Relaxed structures: In4AlAs5

Films of In4AlAs5 with (11-20) faces were cut to different thicknesses. Each has the bulk's composition, and bare surfaces. Indices refer to the conventional cell of the ordered crystal (R3m). On the cubic axes of the simpler crystal in which Al and In aren't told apart, (11-20) is of the type {110}. The in-plane lattice was held at the bulk's, and all atoms relaxed.

The (11-20) surface of In4AlAs5 (R3m), 4.3 Å film, relaxed in PBE (VASP):
20
Lattice="17.7763 0 0 -1.0463 7.3962 0 0 0 15.1563" pbc="T T F"
As 14.286 0.566 6.174
As -0.316 3.574 6.173
As 10.068 4.945 6.175
As 2.881 6.6 6.209
As 6.8 1.981 6.443
In 16.62 1.283 7.237
In 2.019 4.301 7.22
In 12.395 5.676 7.244
In 9.186 2.727 7.338
Al 5.008 7.177 7.292
In 8.663 6.425 7.818
In 2.542 0.603 7.936
In 12.918 1.978 7.913
Al 5.531 3.479 7.864
In 16.097 4.981 7.919
As 6.277 5.679 8.713
As 3.404 2.902 8.947
As 10.591 1.247 8.981
As 13.763 4.264 8.982
As -0.84 7.272 8.983

The (11-20) surface of In4AlAs5 (R3m), 6.5 Å film, relaxed in PBE (VASP):
30
Lattice="17.7763 0 0 -1.0463 7.3962 0 0 0 17.3127" pbc="T T F"
As 14.112 0.762 6.203
As -0.49 3.765 6.199
As 9.826 5.183 6.212
As 2.782 6.753 6.223
As 6.608 2.14 6.441
In 16.639 1.272 6.837
In 2.034 4.284 6.83
In 12.36 5.682 6.843
In 9.16 2.714 6.894
Al 5.038 7.195 7.059
In 2.93 0.22 8.656
As 10.592 1.292 8.656
In 13.285 1.614 8.656
As 3.387 2.87 8.656
Al 5.876 3.111 8.656
As 13.752 4.277 8.656
In 16.453 4.602 8.656
As 6.256 5.695 8.656
In 8.967 6.053 8.656
As -0.806 7.257 8.656
Al 5.038 7.195 10.253
In 9.16 2.714 10.418
In 16.639 1.272 10.475
In 2.034 4.284 10.483
In 12.36 5.682 10.469
As 6.608 2.14 10.872
As 14.112 0.762 11.109
As -0.49 3.765 11.113
As 9.826 5.183 11.101
As 2.782 6.753 11.089

The (11-20) surface of In4AlAs5 (R3m), 8.6 Å film, relaxed in PBE (VASP):
40
Lattice="17.7763 0 0 -1.0463 7.3962 0 0 0 19.469" pbc="T T F"
As 14.093 0.759 6.146
As -0.447 3.753 6.14
As 9.833 5.161 6.157
As 2.802 6.739 6.187
As 6.602 2.14 6.514
In 16.57 1.332 6.932
In 2.022 4.322 6.956
In 12.311 5.731 6.95
In 9.121 2.771 7.056
Al 4.984 7.224 7.199
In 2.798 0.313 8.464
In 13.185 1.715 8.486
In 16.373 4.706 8.462
In 8.892 6.144 8.474
Al 5.822 3.192 8.631
As 13.714 4.334 8.71
As 6.223 5.743 8.742
As -0.893 7.326 8.715
As 10.533 1.342 8.758
As 3.35 2.913 8.755
As 6.746 2.045 10.727
As 10.01 5.04 10.711
As 2.827 6.611 10.714
As 14.237 0.636 10.759
As -0.37 3.628 10.754
Al 5.299 6.89 10.838
In 16.896 1.008 11.007
In 9.415 2.446 10.995
In 2.275 4.011 11.005
In 12.662 5.413 10.983
Al 5.507 3.526 12.27
In 8.597 6.469 12.413
In 2.545 0.624 12.513
In 12.835 2.033 12.519
In 16.047 5.031 12.537
As 6.079 5.838 12.955
As 0.076 0.055 13.329
As 10.357 1.463 13.312
As 3.325 3.04 13.282
As 13.57 4.457 13.323
